Crystal record: YPS4 (I-4)

YPS4 was built from InPS4 (I-4) by replacing In by Y.

Method
Our DFT code relaxed the cell in PBE, with our DFT code's soft PAW datasets, plane waves to 420 eV, Gaussian smearing of 0.02 eV. That geometry also served for G0W0@LDA (ABINIT). A copy was also relaxed with the machine-learned potential PET-OMAD-S.

Computing times, on virtual CPUs of a shared Intel Xeon (Granite Rapids) server
Method | k-points | One run
PBE (our DFT code) | 6×6×6 | 31 s on 1 CPU
HSE03 (VASP) | 3×3×3 | not given
G0W0@LDA (ABINIT) | 3×3×3 | not given
PET-OMAD-S | n/a | 1.4 s on 1 CPU
One run is the wall time to compute the 6-atom cell from scratch, at fixed geometry with those k-points, plus any analysis of its bands, orbitals and charges, which differs between methods.

The cell's proportions changed by 33% as it relaxed. A machine-learned potential finds that this structure, once disturbed, distorts and gains at least 72 meV per atom. The G0W0@LDA k-mesh misses a band edge, which was reached by a step of 0.23 eV along the PBE bands. The formation energy's elemental references include orthorhombic P and the S8 molecule. In PBE, the conduction edge lies off the points of symmetry and was only roughly located, which at times puts the electron mass 10% or more off.

Structure
data_YPS4
_symmetry_space_group_name_H-M 'I-4'
_symmetry_Int_Tables_number 82
_cell_length_a 6.312
_cell_length_b 6.312
_cell_length_c 7.395
_cell_angle_alpha 90
_cell_angle_beta 90
_cell_angle_gamma 90
loop_
_atom_site_label
_atom_site_fract_x
_atom_site_fract_y
_atom_site_fract_z
P1 0 0.5 0.25
S1 0.2346 0.3372 0.1138
Y1 0 0 0

Stability
At 0 K, PBE finds it unstable against strain.

Properties
Band gap (eV): PBE gives 1.81, G0W0@LDA gives 3.15
Formation energy (eV/atom): PBE gives −0.896, PET-OMAD-S gives −0.945
Volume per atom (Å³): PBE gives 24.55, PET-OMAD-S gives 22.07
Mean static permittivity: PBE gives 13.6
Harmonic-mean electron mass (m_e): PBE gives 2.305

In PBE the gap is indirect; the valence edge is mainly S p; the conduction edge is mainly Y d and S p.